Crystal record: Zr3Ru6SnGe2 (Immm)

This crystal was modelled from ZrRu2Sn (Fm-3m) by replacing 66.7% of the Sn by Ge in an ordered pattern.

How was it computed?
Structure relaxed by r2SCAN in a DFT program. Relaxed separately: the hybrid HSE06, PBEsol and the machine-learned potential PET-OMat-S.

Computing times, on virtual CPUs of a shared AMD EPYC server
Method | k-points | One run
r2SCAN | 7×7×7 | 97 s on 1 CPU
PBEsol | 7×7×7 | 61 s on 1 CPU
r2SCAN (second run) | 7×7×7 | 2.3 min on 4 CPUs
HSE06 | 7×7×7 | 42 s on 16 CPUs
PET-OMat-S | n/a | under 1 s on 1 CPU
One run is the wall time to compute the 12-atom cell from scratch, at fixed geometry with those k-points, plus any analysis of its bands, orbitals and charges, which differs between methods.

The density of states is a broadened average over interpolated bands, and can be 20% or more from the value at the Fermi level itself.

Where are the atoms?
The crystal is orthorhombic (Immm). Its primitive cell in extended XYZ format, in Å:
12
Lattice="0 4.4618 0 0 0 6.3148 6.69 -2.2309 -3.1574" pbc="T T T"
Zr 0 0 0
Zr 4.447 0 0
Zr 2.243 2.231 3.157
Ru 4.427 2.231 -1.6
Ru 2.263 0 1.557
Ru 0 2.231 4.782
Ru 0 2.231 1.533
Ru 4.427 2.231 1.6
Ru 2.263 0 4.758
Ge 2.232 2.231 0
Ge 4.458 0 3.157
Sn 0 0 3.157

What does the calculation predict?
Property | r2SCAN | HSE06 | PBEsol | PET-OMat-S
Band gap (eV) | 0.06 | 0.57 | 0.00 | n/a
Formation energy (eV/atom) | −0.654 | −0.864 | −0.609 | −0.579
Volume per atom (Å³) | 15.71 | 15.51 | 15.44 | 15.97
Bulk modulus (GPa) | n/a | n/a | 222 | 198
Density of states within 0.4 eV of E_F (states/eV per atom) | n/a | n/a | 0.22 | n/a
Shear modulus (GPa) | n/a | n/a | 105 | 98
Debye temperature from elasticity (K) | n/a | n/a | 427 | 414

What is known of its stability?
At 0 K, r2SCAN finds no imaginary vibration at the zone centre. Its r2SCAN energy of mixing from ZrRu2Sn and ZrRu2Ge in the Fm-3m structure is +11 meV/atom.